Relaxed structures: Ni3In2Sb2

The outermost plane of Ni on both faces of a (001) film of Ni3In2Sb2 was replaced by Cu, Pd or Au. The film has 14 atoms in its cell. They relaxed, at the in-plane lattice that an earlier step gave it.

A (001) film of Ni3In2Sb2, about 10 Å thick (on the ordered crystal's own axes), relaxed in PBE (VASP):
14
Lattice="6.456 0.0002 0 -1.3112 3.8999 0 0 0 21.6311" pbc="T T F"
Sb 1.389 2.637 6.555
Ni 3.51 1.18 6.751
In 4.49 3.68 7.116
Ni 1.617 0.544 8.261
In 3.992 1.342 9.237
Sb 0.63 2.382 9.8
Ni 4.898 3.817 10.009
Ni 5.198 1.748 11.622
Sb 3.01 3.182 11.831
In 0.959 0.322 12.394
Ni 3.334 1.121 13.37
In 5.605 1.885 14.516
Ni 1.441 0.484 14.88
Sb 2.25 2.927 15.076

A (001) film of Ni3In2Sb2, about 10 Å thick (on the ordered crystal's own axes), with Cu for the outermost Ni, relaxed in PBE (VASP):
14
Lattice="6.456 0.0002 0 -1.3112 3.8999 0 0 0 21.52" pbc="T T F"
Sb 1.211 2.578 6.509
Cu 3.515 1.182 6.628
In 4.499 3.683 7.071
Ni 1.642 0.552 8.21
In 3.972 1.335 9.218
Sb 0.62 2.379 9.729
Ni 4.852 3.802 9.912
Ni 5.244 1.763 11.608
Sb 3.019 3.186 11.791
In 0.979 0.329 12.302
Ni 3.309 1.113 13.309
In 5.597 1.882 14.449
Cu 1.436 0.483 14.892
Sb 2.428 2.987 15.011

A (001) film of Ni3In2Sb2, about 10 Å thick (on the ordered crystal's own axes), with Pd for the outermost Ni, relaxed in PBE (VASP):
14
Lattice="6.456 0.0002 0 -1.3112 3.8999 0 0 0 21.52" pbc="T T F"
Pd 3.533 1.188 6.507
Sb 1.176 2.566 6.499
In 4.543 3.698 7.028
Ni 1.603 0.539 8.255
In 3.986 1.34 9.158
Sb 0.632 2.383 9.757
Ni 4.867 3.807 9.949
Ni 5.229 1.758 11.571
Sb 3.008 3.182 11.762
In 0.965 0.324 12.362
Ni 3.348 1.125 13.265
In 5.553 1.867 14.492
Pd 1.418 0.477 15.013
Sb 2.464 2.999 15.021

A (001) film of Ni3In2Sb2, about 10 Å thick (on the ordered crystal's own axes), with Au for the outermost Ni, relaxed in PBE (VASP):
14
Lattice="6.456 0.0002 0 -1.3112 3.8999 0 0 0 21.52" pbc="T T F"
Sb 1.017 2.512 6.417
Au 3.53 1.187 6.452
In 4.524 3.691 7.054
Ni 1.581 0.532 8.222
In 3.899 1.311 9.258
Sb 0.58 2.365 9.698
Ni 4.777 3.777 9.89
Ni 5.318 1.788 11.63
Sb 3.06 3.199 11.822
In 1.052 0.354 12.262
Ni 3.37 1.133 13.298
In 5.572 1.873 14.466
Au 1.421 0.478 15.068
Sb 2.623 3.052 15.103
